Relaxed structures: LuTaO4

In LuTaO4 at 5 GPa, every Lu atom was replaced by Al or Sc. Each began in the structure of LuTaO4, and the atoms and the lattice relaxed at 5 GPa within its symmetry.

LuTaO4 (P2/c), at 5 GPa, relaxed in PBE (VASP):
{"group": "P2/c", "cell": {"a": 5.069, "b": 5.389, "c": 5.25, "beta": 96.25}, "sites": [["Lu", "2e", 0, 0.2342, 0.25], ["O", "4g", 0.2486, 0.0764, 0.5937], ["O", "4g", 0.264, 0.4378, 0.9924], ["Ta", "2f", 0.5, 0.3008, 0.75]]}

AlTaO4 (P2/c), at 5 GPa, relaxed in PBE (VASP):
{"group": "P2/c", "cell": {"a": 4.533, "b": 5.465, "c": 4.895, "beta": 91.51}, "sites": [["Al", "2e", 0, 0.154, 0.25], ["O", "4g", 0.2234, 0.1097, 0.9285], ["O", "4g", 0.2652, 0.3821, 0.4116], ["Ta", "2f", 0.5, 0.3165, 0.75]]}

ScTaO4 (P2/c), at 5 GPa, relaxed in PBE (VASP):
{"group": "P2/c", "cell": {"a": 4.808, "b": 5.687, "c": 5.111, "beta": 91.4}, "sites": [["O", "4g", 0.2359, 0.1133, 0.593], ["O", "4g", 0.2805, 0.3945, 0.0644], ["Sc", "2e", 0, 0.1781, 0.25], ["Ta", "2f", 0.5, 0.3214, 0.75]]}
